Crystal record: TmFe2SiGe (I4mm)

TmFe2SiGe was modelled from TmFe2Ge2 (I4/mmm) by making a 1 + 1 superlattice of Ge and Si (001) planes.

VASP relaxed the cell in PBE, with PBE PAW potentials (Si, Fe, Ge_d, Tm), a 500 eV cutoff, Gaussian smearing of 0.1 eV. A copy was also relaxed with the machine-learned potential PET-OMat-S.

Computing times, on virtual CPUs of a shared server
Method | Work | Runs | Total CPU time
PET-OMat-S | 3 cells of 5 atoms, relaxed, some with phonons and elastic constants | 53 | under 20 s
This crystal was computed as one of a series. A total includes any relaxation, mostly from another method's geometry, and further runs for band edges, spin states, other properties or references, whose cells and meshes can differ.

PBE: Without U the 4f levels lie too near the Fermi level. The density of states is a broadened average over interpolated bands, and can be 20% or more from the value at the Fermi level itself. Bulk TmFe2SiGe (1 + 1 superlattice) was computed with parallel spins. At its relaxed geometry under PBE, one antiparallel start ends about 20 meV per magnetic atom higher, and no other order was tried.

The crystal is tetragonal (I4mm). Its primitive cell in JSON:
{"lattice_angstrom": [[3.9321, 0.0, 0.0], [0.0, 3.9321, 0.0], [1.966, 1.966, 5.0239]], "species": ["Fe", "Fe", "Si", "Ge", "Tm"], "fractional": [[0.2453, 0.7453, 0.5093], [0.7453, 0.2453, 0.5093], [0.6315, 0.6315, 0.7369], [0.3753, 0.3753, 0.2493], [0.0024, 0.0024, 0.9951]]}

Property | PBE | PET-OMat-S
Formation energy (eV/atom) | −0.487 | −0.565
Spin moment per atom (μB) | 0.60 | n/a
Volume per atom (Å³) | 15.53 | 15.18
Bulk modulus (GPa) | n/a | 133
Density of states within 0.4 eV of E_F (states/eV per atom) | 1.87 | n/a

It has no band gap in PBE, and the states at the Fermi level are mainly Tm f and Fe d. All-electron PBEsol in the program FLEUR has no result, as it didn't converge within the allowed steps.

At 0 K, PET-OMat-S finds no imaginary vibration in a supercell of 40 atoms.